Relaxed structures from a DFT study of interstitial P in MgF2 (P42/mnm)

They can include metastable forms and reference structures, such as a clean host or a free molecule. Learned potentials proposed many of the starting structures, and made any amorphous part.

A periodic cell (F52Mg26P, charge -1), relaxed in r2SCAN:
79
Lattice="9.2388 0 -3.0447 0 4.6194 -9.1341 4.6194 9.2388 0" pbc="T T T"
F 8.294 10.105 -10.674
Mg 6.886 6.865 -10.631
Mg 11.457 11.499 -10.591
F 10.11 12.969 -10.625
F 7.866 5.16 -10.485
F 10.482 8.758 -10.439
Mg 9.195 4.612 -9.164
F 7.884 7.792 -9.151
Mg 4.541 4.708 -9.126
F 2.05 5.665 -9.139
F 10.614 6.04 -9.123
F 5.895 6.138 -9.08
F 3.286 7.86 -9.139
Mg 4.625 9.262 -9.128
Mg 9.209 9.297 -9.106
F 6 10.664 -9.143
F 12.523 12.313 -9.083
F 7.849 12.451 -9.128
F 10.491 10.801 -9.022
F 5.572 3.809 -7.616
F 8.246 5.485 -7.637
Mg 6.909 6.942 -7.603
Mg 2.328 7.036 -7.572
F 5.574 8.397 -7.59
F 10.185 8.41 -7.62
F 3.68 10.124 -7.591
F 8.228 10.114 -7.598
F 12.891 10.105 -7.591
Mg 6.894 11.58 -7.622
Mg 11.536 11.582 -7.58
F 5.447 12.925 -7.642
F 3.785 5.61 -7.494
F 10.492 6.178 -6.213
F 3.228 3.225 -6.125
F 7.895 3.175 -6.056
Mg 4.648 4.627 -6.072
Mg 9.226 4.665 -6.132
F 6.037 6.045 -6.05
F 7.869 7.81 -6.094
Mg 9.231 9.243 -6.104
Mg 4.623 9.267 -6.066
F 5.988 10.681 -6.094
F 10.502 10.747 -6.13
F 3.308 7.816 -6.04
F 10.511 4.148 -4.797
F 12.492 9.766 -4.77
Mg 6.914 2.241 -4.595
Mg 2.313 2.321 -4.597
F 0.926 3.748 -4.599
F 5.576 3.726 -4.581
F 3.69 5.484 -4.565
Mg 11.473 6.841 -4.631
Mg 2.316 6.939 -4.601
Mg 6.961 6.926 -4.553
F 10.132 8.325 -4.594
F 5.577 8.362 -4.562
F 8.3 10.12 -4.595
F 8.321 5.478 -4.547
F 1.392 1.416 -3.098
F 5.987 1.42 -3.071
P 9.646 2.005 -3.063
F 3.309 3.189 -3.139
Mg 4.653 4.619 -3.055
F 3.291 7.678 -3.09
Mg 13.555 9.02 -3.06
Mg 9.255 9.226 -3.065
F 7.738 3.261 -3.043
Mg 9.394 4.568 -3.042
F 6.013 6.041 -3.049
F 10.519 6.116 -3.04
F 12.37 7.604 -3.05
F 7.841 7.842 -3.031
Mg 4.596 9.214 -3.035
F 3.797 0.994 -1.634
Mg 2.341 2.418 -1.595
F 5.558 3.735 -1.515
F 3.697 5.489 -1.546
Mg 6.93 6.933 -1.524
F 5.468 8.292 -1.508

A periodic cell (F52Mg26P, charge -3), relaxed in r2SCAN:
79
Lattice="9.2388 0 -3.0447 0 4.6194 -9.1341 4.6194 9.2388 0" pbc="T T T"
F 8.234 9.882 -10.881
F 10.323 12.981 -10.804
F 8.308 5.492 -10.693
Mg 6.939 6.915 -10.669
Mg 11.731 11.612 -10.638
F 10.235 8.416 -10.497
F 8.525 11.777 -9.493
Mg 4.62 4.442 -9.263
Mg 9.281 4.623 -9.194
F 6.022 5.943 -9.209
Mg 4.649 9.249 -9.155
Mg 9.142 9.424 -9.181
F 6.059 10.631 -9.163
F 7.786 7.837 -9.119
F 3.209 7.91 -9.126
F 10.761 10.628 -9.128
F 7.642 3.393 -8.987
F 10.506 6.168 -8.958
P 2.369 4.707 -8.405
F 5.476 3.731 -7.567
F 8.303 5.552 -7.637
Mg 6.748 6.82 -7.584
Mg 11.469 7.036 -7.577
F 10.068 8.444 -7.609
F 5.635 8.462 -7.622
F 3.713 10.077 -7.619
F 8.214 10.16 -7.552
F 12.994 10.22 -7.597
Mg 11.501 11.576 -7.585
Mg 2.399 6.97 -7.504
Mg 6.817 11.645 -7.539
F 4.902 12.318 -7.329
F 4.383 6.357 -7.169
Mg 4.472 4.695 -6.166
F 7.843 3.223 -6.073
Mg 9.21 4.679 -6.141
F 10.574 6.117 -6.117
F 7.794 7.796 -6.078
F 12.396 7.867 -6.094
Mg 4.642 9.237 -6.084
Mg 9.141 9.241 -6.111
F 10.591 10.638 -6.102
F 3.266 3.119 -5.897
F 6.276 5.773 -5.931
F 3.116 8.042 -5.925
F 6.08 10.54 -5.947
F 10.371 3.912 -4.816
F 12.875 10.097 -4.666
Mg 6.894 2.314 -4.602
F 0.9 3.706 -4.572
F 5.464 3.682 -4.589
Mg 11.524 6.885 -4.565
F 5.519 8.247 -4.586
F 10.128 8.296 -4.638
Mg 2.305 2.283 -4.464
F 8.449 5.497 -4.508
F 3.651 5.573 -4.532
Mg 6.998 6.845 -4.522
F 8.324 10.094 -4.546
F 9.963 2.219 -3.272
F 12.458 7.867 -3.162
F 6.066 1.369 -3.115
F 7.711 3.228 -3.107
Mg 9.408 4.323 -3.096
Mg 4.611 4.592 -3.075
F 6.025 5.971 -3.056
F 7.881 7.821 -3.062
Mg 4.599 9.203 -3.087
Mg 9.318 9.201 -3.11
F 1.402 1.341 -2.987
F 3.25 3.178 -3.01
F 10.713 5.975 -3.006
F 3.895 0.986 -1.731
F 5.431 8.169 -1.708
F 3.728 5.536 -1.553
F 5.514 3.684 -1.529
Mg 6.997 6.906 -1.515
Mg 2.321 2.173 -1.381
Mg 0.062 0.055 -0.069

A periodic cell (F52Mg26P, charge -1), relaxed in r2SCAN:
79
Lattice="9.2388 0 -3.0447 0 4.6194 -9.1341 4.6194 9.2388 0" pbc="T T T"
F 8.364 5.511 -10.664
F 10.168 8.312 -10.673
Mg 11.576 11.53 -10.656
Mg 7.033 6.987 -10.642
F 8.267 9.983 -10.589
F 10.444 13.112 -10.598
Mg 4.586 4.55 -9.215
Mg 9.251 4.583 -9.151
F 1.393 5.943 -9.181
F 6.05 6.013 -9.177
F 10.617 6.003 -9.158
F 10.637 10.617 -9.176
F 3.176 7.784 -9.13
F 7.907 7.791 -9.108
Mg 4.57 9.132 -9.14
Mg 9.286 9.19 -9.099
F 12.551 12.356 -9.127
Mg 4.602 13.801 -9.136
F 5.965 10.502 -9.009
F 7.802 12.365 -9.033
F 5.52 3.63 -7.689
F 3.672 5.45 -7.662
Mg 6.933 6.853 -7.664
F 8.351 5.463 -7.633
Mg 2.277 6.857 -7.647
F 5.492 8.231 -7.642
F 10.203 8.304 -7.594
F 12.947 10.04 -7.642
F 3.669 10.071 -7.63
F 8.346 10.084 -7.587
Mg 6.914 11.458 -7.556
Mg 11.575 11.485 -7.649
F 5.52 12.885 -7.609
F 5.973 5.857 -6.255
F 7.884 3.199 -6.188
Mg 4.575 4.491 -6.164
F 3.158 7.782 -6.159
F 7.819 7.765 -6.212
F 3.17 3.154 -6.084
Mg 9.328 4.539 -6.123
F 10.643 6.024 -6.094
Mg 4.579 9.139 -6.129
F 10.681 10.64 -6.141
Mg 9.244 9.164 -6.039
F 6.018 10.511 -6.039
Mg 7.045 2.336 -4.657
F 8.264 5.331 -4.659
Mg 6.772 6.656 -4.703
F 5.333 8.044 -4.726
F 5.558 3.673 -4.63
F 1.014 3.759 -4.646
F 3.682 5.425 -4.628
Mg 2.345 6.888 -4.587
Mg 11.605 6.919 -4.591
F 10.481 8.507 -4.646
F 12.961 10.073 -4.587
F 8.558 10.35 -4.623
Mg 2.282 2.209 -4.532
F 10.267 3.824 -4.502
F 6.805 9.246 -3.18
F 6.216 1.59 -3.069
F 3.198 3.148 -3.054
F 7.959 3.206 -3.079
Mg 4.564 4.496 -3.08
F 3.309 7.738 -3.086
P 7.958 7.895 -3.09
Mg 4.736 9.161 -3.075
Mg 9.623 9.458 -3.058
F 0.99 1.847 -3.018
Mg 9.243 4.656 -3.045
F 5.899 5.833 -3.042
F 10.56 6.115 -3.046
F 12.497 7.756 -3.023
F 3.868 1.091 -1.503
Mg 2.271 2.276 -1.543
F 5.545 3.677 -1.516
F 3.665 5.428 -1.517
Mg 6.788 6.714 -1.413
F 5.385 8.133 -1.433

A periodic cell (F128Mg64P, charge -3), relaxed in r2SCAN:
193
Lattice="-9.2388 -9.2388 0 9.2388 -9.2388 0 0 -9.2388 12.1788" pbc="T T T"
F 3.235 -15.205 0
Mg -4.818 -13.568 0.001
F -3.091 -12.545 0.001
F 5.993 -12.462 0
F -5.425 -11.631 0.005
F -1.362 -10.623 0.001
F 3.183 -10.644 0
F 7.664 -10.617 0
Mg 4.595 -9.257 0
P -6.927 -9.237 0.003
Mg 0.022 -9.221 0
Mg -4.555 -9.099 0.001
F -3.045 -7.862 -0.001
F 1.434 -7.833 0
F -1.375 -6.017 0
F 3.199 -5.972 0.003
Mg -4.616 -4.63 0
Mg -0.005 -4.609 -0.001
F 1.384 -3.273 0
Mg 2.296 -16.307 1.435
Mg -6.917 -11.408 1.435
F -0.984 -17.587 1.53
Mg -2.352 -16.13 1.497
F -3.767 -14.747 1.524
F -0.858 -12.966 1.528
F 3.727 -12.929 1.538
Mg -2.269 -11.584 1.501
Mg 2.281 -11.59 1.527
F 0.918 -10.152 1.523
F 5.466 -10.172 1.536
F -3.634 -10.127 1.531
F -0.849 -8.308 1.537
F 3.697 -8.326 1.524
Mg 2.333 -6.888 1.531
F -3.655 -5.502 1.532
F 0.89 -5.548 1.537
F -0.964 -3.74 1.532
Mg 6.91 -11.546 1.552
Mg -2.293 -6.935 1.552
F -8.802 -10.579 1.741
F -5.057 -7.894 1.745
F 1.107 -14.598 1.763
F -5.732 -13.121 1.763
Mg -0.056 -18.504 3.031
F -1.413 -15.24 3.042
Mg 4.606 -13.892 3.037
F -3.216 -12.473 3.043
F 3.206 -10.628 3.046
Mg -4.566 -9.211 3.03
F 1.411 -7.855 3.048
Mg 0.014 -4.589 3.037
F -3.249 -17.062 3.052
F 1.368 -17.105 3.078
F 3.208 -15.217 3.12
Mg -4.625 -13.899 3.079
Mg 0.002 -13.815 3.077
F -7.829 -12.498 3.119
F 5.995 -12.485 3.071
F 1.375 -12.375 3.118
F -5.989 -10.613 3.079
F -1.377 -10.649 3.054
F 7.639 -10.56 3.141
Mg 0.011 -9.244 3.053
Mg 4.605 -9.237 3.052
F -3.021 -7.919 3.142
F 3.246 -6.104 3.117
F -1.377 -5.996 3.071
Mg 2.296 -16.165 4.532
Mg -6.919 -11.551 4.533
Mg -2.324 -11.548 4.55
F 0.882 -19.408 4.576
F -0.917 -17.559 4.578
F 3.736 -17.544 4.576
Mg -2.299 -16.167 4.551
F -3.699 -14.782 4.597
F 0.89 -14.756 4.612
F 5.547 -14.784 4.574
F -5.513 -12.958 4.614
F -0.922 -12.932 4.598
F 3.728 -12.929 4.574
F 8.31 -12.937 4.574
Mg 6.876 -11.563 4.597
Mg 2.332 -11.527 4.594
F -3.706 -10.157 4.577
F 5.464 -10.171 4.603
F 0.925 -10.135 4.591
F -0.844 -8.308 4.602
F 3.695 -8.344 4.59
Mg 2.286 -6.952 4.591
Mg -2.256 -6.918 4.598
F 0.891 -5.55 4.575
F -1.424 -19.873 6.104
F 3.211 -19.86 6.063
Mg -4.623 -18.465 6.111
Mg 0.002 -18.491 6.067
F -3.198 -17.082 6.075
F 1.407 -17.096 6.062
F -6.029 -15.267 6.094
F 3.21 -15.267 6.082
F -1.397 -15.236 6.067
F 7.844 -15.238 6.112
Mg -4.63 -13.878 6.107
Mg 4.612 -13.879 6.072
Mg -9.231 -13.838 6.072
Mg 0.005 -13.837 6.106
F -3.227 -12.478 6.066
F 6.014 -12.48 6.111
F -7.831 -12.449 6.084
F 1.408 -12.45 6.098
F -1.422 -10.635 6.075
F 3.212 -10.621 6.116
Mg 0.002 -9.251 6.111
Mg -4.623 -9.226 6.067
F 1.408 -7.856 6.115
F -3.199 -7.841 6.103
F -0.923 -22.173 7.582
Mg -2.324 -20.788 7.628
Mg 2.332 -20.763 7.587
F -3.704 -19.397 7.601
F 0.923 -19.371 7.589
F 3.692 -17.582 7.586
F -5.502 -17.548 7.603
F -0.846 -17.545 7.576
Mg -6.94 -16.166 7.645
Mg -2.258 -16.153 7.582
Mg 2.284 -16.19 7.585
Mg 6.942 -16.167 7.629
F -8.348 -14.759 7.565
F -3.692 -14.779 7.605
F 0.888 -14.789 7.604
F 5.54 -14.783 7.58
F 3.729 -12.959 7.566
F -5.512 -12.927 7.604
F -0.931 -12.934 7.603
Mg -2.366 -11.56 7.58
Mg 2.323 -11.551 7.646
F -3.777 -10.169 7.576
F 0.884 -10.171 7.601
F -0.914 -8.32 7.601
F -3.02 -17.157 9.037
F -1.6 -10.56 9.037
Mg 0.004 -23.054 9.099
F -3.208 -21.714 9.137
F 1.371 -21.611 9.06
F -1.373 -19.893 9.126
F 3.206 -19.861 9.131
Mg -4.564 -18.45 9.147
Mg 0.011 -18.479 9.127
Mg 4.605 -18.472 9.125
F -7.869 -17.104 9.1
F 1.412 -17.089 9.133
F 5.992 -17.066 9.123
F 3.242 -15.341 9.06
F -6.028 -15.22 9.058
F -1.378 -15.232 9.108
F 7.833 -15.242 9.136
Mg -4.636 -13.889 9.142
Mg 4.615 -13.901 9.101
Mg 0.012 -13.825 9.141
F -3.245 -12.482 9.107
F 1.411 -12.501 9.057
F 3.252 -10.611 9.101
Mg -0.054 -9.266 9.147
F 1.113 -23.832 10.415
F -5.056 -17.137 10.437
F 3.51 -13.118 10.415
F 0.44 -10.583 10.432
F 3.728 -22.168 10.642
Mg 2.284 -20.828 10.648
F -3.636 -19.367 10.648
F 5.465 -19.41 10.641
F 8.254 -17.588 10.647
F -0.849 -17.544 10.642
Mg -2.292 -16.171 10.627
F 0.89 -14.787 10.639
F -3.656 -14.738 10.647
F -0.966 -12.977 10.647
Mg -2.33 -11.544 10.627
F -0.853 -22.207 10.655
Mg -2.269 -20.824 10.681
F 0.919 -19.391 10.655
F 3.698 -17.564 10.656
Mg -6.94 -16.309 10.744
Mg 2.336 -16.125 10.652
Mg 6.886 -16.131 10.676
F 5.475 -14.749 10.65
Mg 2.324 -11.408 10.744
F 0.806 -25.323 12.171
F -1.53 -24.409 12.176
Mg 0.197 -23.386 12.177
F 1.418 -21.744 12.176
F 5.978 -17.092 12.177
Mg -0.065 -9.379 12.176

A periodic cell (F128Mg64P, charge -1), relaxed in r2SCAN:
193
Lattice="-9.2388 -9.2388 0 9.2388 -9.2388 0 0 -9.2388 12.1788" pbc="T T T"
F 1.433 -17.023 0.04
F -1.407 -15.198 0.024
Mg 4.613 -13.878 0.044
Mg -4.626 -13.809 0.005
Mg 0.014 -13.84 0
F -3.23 -12.4 0.008
F 1.404 -12.439 0.007
F -5.931 -10.679 0.025
Mg -4.596 -9.234 0.003
Mg 0.021 -9.23 0.008
Mg 4.607 -9.244 0.018
F -3.197 -7.84 0.017
F -1.37 -6.053 0.032
Mg 0.024 -4.637 0.011
F 3.247 -15.247 0.065
F 6.003 -12.529 0.143
F 7.834 -10.658 0.126
F 3.18 -10.621 0.055
F -0.895 -17.548 1.511
Mg -2.302 -16.161 1.498
F -3.711 -14.76 1.51
F 0.932 -14.746 1.53
F -5.549 -12.947 1.527
F -0.892 -12.925 1.52
Mg 2.301 -11.551 1.544
Mg -6.935 -11.53 1.508
Mg -2.288 -11.525 1.499
F -8.307 -10.118 1.508
F -3.677 -10.122 1.529
F 0.915 -10.14 1.539
F -5.515 -8.325 1.527
F -0.895 -8.328 1.534
F 3.723 -8.314 1.532
Mg -2.297 -6.938 1.546
Mg 2.329 -6.921 1.506
F 0.935 -5.523 1.53
F -0.907 -3.733 1.541
Mg 2.31 -16.171 1.556
F 3.698 -12.957 1.558
Mg 6.94 -11.548 1.588
F 5.52 -10.158 1.551
F -3.706 -5.553 1.561
Mg 0.006 -18.466 3.021
F -3.207 -17.078 3.019
F -1.386 -15.257 3.029
Mg -4.613 -13.857 3.025
Mg 0.009 -13.857 3.035
F -3.213 -12.458 2.993
F -7.852 -12.447 3.021
F -6.023 -10.63 3.03
F -1.378 -10.629 3.008
Mg -4.615 -9.236 3.037
Mg 4.628 -9.235 3.048
F 1.411 -7.832 3.018
F 3.23 -6.018 3.025
F 1.408 -17.072 3.068
F 3.231 -15.263 3.06
Mg 4.627 -13.863 3.063
F 6.024 -12.461 3.088
F 1.394 -12.446 3.063
F 3.225 -10.632 3.057
F 7.857 -10.633 3.074
Mg 0.014 -9.229 3.065
F -3.206 -7.844 3.068
F -1.388 -6.025 3.063
Mg 0.003 -4.622 3.051
F 0.903 -19.383 4.545
Mg -2.298 -16.177 4.542
F -3.711 -14.795 4.523
F -5.545 -12.954 4.529
F -0.899 -12.968 4.541
Mg -6.948 -11.554 4.541
Mg -2.294 -11.547 4.491
F -3.722 -10.164 4.529
Mg 2.314 -6.931 4.529
F -0.898 -17.568 4.554
F 3.728 -17.553 4.556
Mg 2.33 -16.164 4.581
F 0.941 -14.763 4.554
F 5.528 -14.773 4.577
F 3.693 -12.956 4.562
F 8.342 -12.931 4.567
Mg 2.312 -11.535 4.578
Mg 6.948 -11.531 4.586
F 0.938 -10.124 4.577
F 5.563 -10.123 4.558
F -0.889 -8.312 4.574
F 3.728 -8.324 4.558
Mg -2.301 -6.933 4.598
F 0.929 -5.511 4.556
F -3.231 -12.546 5.923
F -1.408 -10.654 5.948
F 3.16 -19.854 6.024
F -5.994 -15.248 6.026
Mg -4.629 -13.881 6.041
F 1.443 -7.79 6.039
F 1.403 -21.684 6.082
F -1.377 -19.867 6.097
Mg -4.596 -18.472 6.083
Mg 0.02 -18.471 6.08
F -3.2 -17.076 6.072
F 1.417 -17.07 6.091
F -1.366 -15.295 6.051
F 3.244 -15.254 6.095
F 7.824 -15.206 6.074
Mg 0.029 -13.879 6.07
Mg -9.231 -13.848 6.088
Mg 4.621 -13.821 6.084
F 1.391 -12.428 6.109
F 6.013 -12.41 6.081
F 3.316 -10.685 6.059
Mg -4.632 -9.26 6.066
Mg -0.004 -9.242 6.141
F -3.188 -7.874 6.133
Mg -6.864 -16.104 7.547
F 5.596 -14.651 7.542
Mg -2.442 -11.742 7.479
F -3.91 -10.373 7.471
F 1.244 -9.923 7.53
F -0.889 -22.163 7.613
Mg -2.296 -20.776 7.614
Mg 2.348 -20.759 7.603
F -3.673 -19.358 7.611
F 0.925 -19.376 7.606
F -0.893 -17.566 7.605
F 3.728 -17.592 7.6
F -5.482 -17.533 7.593
Mg -2.288 -16.163 7.597
Mg 2.351 -16.175 7.62
Mg 6.933 -16.139 7.646
F -3.706 -14.779 7.568
F 0.952 -14.765 7.61
F -8.278 -14.716 7.597
F -0.978 -13.118 7.553
F -5.528 -12.963 7.565
F 3.705 -12.953 7.628
Mg 2.354 -11.521 7.61
F -0.682 -8.054 7.563
F 6.804 -18.427 9.044
Mg 0.043 -23.065 9.134
F -3.213 -21.667 9.13
F 1.434 -21.671 9.133
F -1.378 -19.868 9.133
F 3.233 -19.855 9.137
Mg 0.022 -18.471 9.132
Mg 4.751 -18.483 9.129
Mg -4.589 -18.448 9.131
F -3.2 -17.057 9.132
F 1.413 -17.07 9.131
F -7.639 -16.872 9.138
F -1.375 -15.293 9.135
F -5.969 -15.225 9.13
F 3.229 -15.239 9.136
F 7.865 -15.193 9.135
Mg -4.642 -13.889 9.135
Mg -0.003 -13.866 9.13
Mg 4.671 -13.888 9.134
F -3.302 -12.595 9.141
F 1.341 -12.377 9.129
F 3.3 -10.647 9.134
P -1.288 -10.519 9.1
Mg 0.373 -8.977 9.132
F 5.662 -16.557 9.163
Mg -2.298 -20.775 10.65
Mg 2.346 -16.175 10.647
Mg 6.932 -16.105 10.642
F 3.698 -12.951 10.636
F 0.965 -23.95 10.671
F -0.89 -22.161 10.656
F 3.704 -22.206 10.701
Mg 2.346 -20.758 10.663
F -3.673 -19.356 10.652
F 0.927 -19.373 10.661
F -0.892 -17.567 10.661
F 3.71 -17.596 10.667
F -5.483 -17.533 10.672
F 8.516 -17.309 10.698
Mg -2.29 -16.166 10.669
Mg -6.856 -16.096 10.719
F -3.713 -14.789 10.7
F 0.949 -14.764 10.652
F 5.604 -14.623 10.732
F -0.967 -13.094 10.704
Mg 2.348 -11.521 10.654
F 1.221 -9.931 10.732
F 5.368 -19.552 10.774
Mg -2.426 -11.709 10.778
F 6.042 -17.089 12.144
Mg -0.011 -9.234 12.124
F -1.375 -19.864 12.167
F 1.413 -17.066 12.178
F 3.243 -15.251 12.171
F 1.389 -12.428 12.158

A periodic cell (F128Mg64P, charge +1), relaxed in r2SCAN:
193
Lattice="-9.2388 -9.2388 0 9.2388 -9.2388 0 0 -9.2388 12.1788" pbc="T T T"
F -1.366 -15.307 0.012
F -3.25 -7.827 0.006
F 1.39 -7.844 0.006
F -1.435 -6.008 0.014
F 3.225 -6.027 0.006
Mg 4.616 -4.621 0.001
F -3.195 -3.198 0.005
F 1.375 -3.2 0.011
F -1.285 -17.884 1.524
P 1.234 -16.52 1.51
Mg -2.367 -16.221 1.518
Mg 3.616 -15.901 1.515
F -3.692 -14.756 1.517
F 0.863 -14.726 1.518
F -0.896 -12.974 1.518
F 3.691 -13.032 1.516
F -5.529 -12.941 1.516
Mg -2.274 -11.588 1.517
Mg 2.298 -11.563 1.516
Mg -6.934 -11.542 1.515
Mg 6.952 -11.523 1.517
F -3.639 -10.218 1.516
F 0.915 -10.168 1.516
F 5.519 -10.164 1.514
F -8.307 -10.053 1.52
F -5.342 -8.496 1.516
F -0.909 -8.365 1.516
F 3.687 -8.362 1.518
Mg -2.256 -6.972 1.517
Mg 2.312 -6.934 1.518
F -3.9 -5.665 1.518
F 0.899 -5.538 1.516
F -0.928 -3.725 1.518
F -1.364 -15.311 3.024
Mg -4.621 -13.858 3.032
F -3.201 -12.47 3.046
F 1.397 -12.483 3.045
F -7.863 -12.439 3.022
F 6.043 -12.44 3.027
F -6.009 -10.656 3.043
F -1.375 -10.671 3.047
F 3.229 -10.687 3.036
Mg 0.01 -9.253 3.041
Mg 4.609 -9.255 3.04
F -3.249 -7.829 3.028
F 1.392 -7.846 3.026
F -1.433 -6.01 3.019
F 3.23 -6.027 3.026
Mg -0.002 -4.619 3.036
Mg -0.125 -18.531 3.066
F -3.292 -17.043 3.071
Mg -0.065 -13.81 3.111
F 7.86 -10.746 3.078
Mg -4.539 -9.361 3.081
Mg 4.654 -13.712 3.154
F 3.353 -15.18 3.251
F 1.294 -17.091 3.386
F 3.739 -17.575 4.543
F -3.69 -14.746 4.548
F -5.538 -12.942 4.542
F -0.926 -8.333 4.541
Mg 2.315 -6.934 4.534
F 0.911 -5.533 4.541
F 0.877 -19.405 4.565
F -0.992 -17.617 4.586
Mg -2.335 -16.172 4.572
F 0.938 -14.734 4.572
F 5.576 -14.707 4.597
F -0.925 -12.955 4.611
F 8.313 -12.979 4.567
F 3.72 -12.894 4.642
Mg -6.949 -11.552 4.56
Mg -2.299 -11.558 4.578
Mg 6.94 -11.561 4.603
Mg 2.292 -11.532 4.588
F -3.678 -10.166 4.609
F 5.536 -10.161 4.557
F 0.907 -10.147 4.559
F 3.689 -8.358 4.552
Mg -2.309 -6.92 4.572
Mg 2.368 -16.131 4.69
F -6.006 -15.26 6.042
F 1.391 -7.833 6.048
F -1.389 -19.888 6.105
F 3.209 -19.865 6.067
Mg 0 -18.476 6.095
Mg 4.616 -18.475 6.106
F -3.243 -17.066 6.09
F 1.405 -17.066 6.138
F 6.005 -17.062 6.081
F -1.38 -15.277 6.074
Mg 0.007 -13.867 6.121
Mg -4.619 -13.849 6.057
Mg 4.64 -13.841 6.148
F -7.844 -12.461 6.077
F -3.22 -12.453 6.083
F 1.392 -12.455 6.099
F 6.022 -12.45 6.108
F -1.385 -10.637 6.079
F 3.213 -10.63 6.098
Mg -0.003 -9.229 6.081
Mg 4.62 -9.244 6.075
F -1.387 -6.034 6.088
Mg 0.006 -4.63 6.074
F 3.254 -15.243 6.169
Mg -6.919 -16.172 7.541
F -0.911 -22.202 7.596
Mg -2.298 -20.787 7.621
Mg 2.306 -20.779 7.592
F -3.703 -19.387 7.599
F 0.91 -19.382 7.613
F -5.529 -17.571 7.593
F -0.919 -17.572 7.612
F 3.704 -17.569 7.618
Mg -2.308 -16.168 7.6
Mg 6.931 -16.17 7.612
F -8.313 -14.773 7.584
F -3.685 -14.75 7.57
F 0.922 -14.771 7.626
F 5.549 -14.757 7.641
F -0.912 -12.958 7.618
F -5.526 -12.932 7.57
F 3.71 -12.933 7.641
Mg -2.298 -11.54 7.59
Mg 2.305 -11.539 7.619
F -3.704 -10.144 7.609
F 0.911 -10.139 7.6
F -0.916 -8.331 7.601
Mg 2.313 -16.172 7.668
F -5.979 -15.239 9.039
Mg 0.012 -23.111 9.092
F -3.221 -21.697 9.128
F 1.396 -21.697 9.114
F -1.385 -19.881 9.132
F 3.212 -19.868 9.114
Mg -4.618 -18.478 9.105
Mg -0.007 -18.471 9.132
Mg 4.619 -18.483 9.134
F -7.825 -17.065 9.067
F -3.23 -17.064 9.128
F 5.998 -17.069 9.123
F -1.386 -15.272 9.124
F 7.858 -15.275 9.137
Mg 0.005 -13.866 9.138
Mg -4.594 -13.836 9.064
F 1.396 -12.463 9.133
F -3.213 -12.443 9.104
F -1.389 -10.64 9.106
F 3.212 -10.627 9.145
Mg 0.005 -9.231 9.119
F 1.387 -17.075 9.16
F 3.228 -15.26 9.167
Mg 4.617 -13.851 9.153
Mg -6.861 -16.132 10.516
F 0.94 -23.979 10.644
F -0.922 -22.195 10.6
F 3.724 -22.13 10.569
Mg -2.299 -20.802 10.634
Mg 2.295 -20.772 10.625
F -3.676 -19.409 10.603
F 8.255 -17.609 10.633
Mg -2.309 -16.159 10.638
Mg 6.906 -16.172 10.641
F -3.66 -14.704 10.613
F -0.924 -12.974 10.645
Mg -2.294 -11.553 10.61
F 0.871 -10.175 10.646
F 0.906 -19.389 10.652
F 5.535 -19.399 10.655
F -5.487 -17.573 10.663
F -0.929 -17.575 10.671
F 3.686 -17.595 10.655
Mg 2.309 -16.173 10.673
F 0.908 -14.771 10.672
F 5.546 -14.748 10.662
F 3.7 -12.943 10.67
Mg 2.288 -11.552 10.653
F -7.912 -17.118 11.809
F -5.88 -15.18 11.957
Mg -0.064 -23.049 12.102
Mg 4.655 -22.948 12.057
Mg -4.538 -18.6 12.129
F 5.953 -17.046 12.144
F -1.381 -10.736 12.138
F -3.2 -21.712 12.166
F 1.397 -21.722 12.166
F -6.009 -19.894 12.168
F -1.373 -19.913 12.165
F 3.23 -19.923 12.176
Mg 0.01 -18.493 12.17
Mg 4.607 -18.489 12.17
Mg 9.121 -18.526 12.151
Mg -0.004 -13.855 12.176
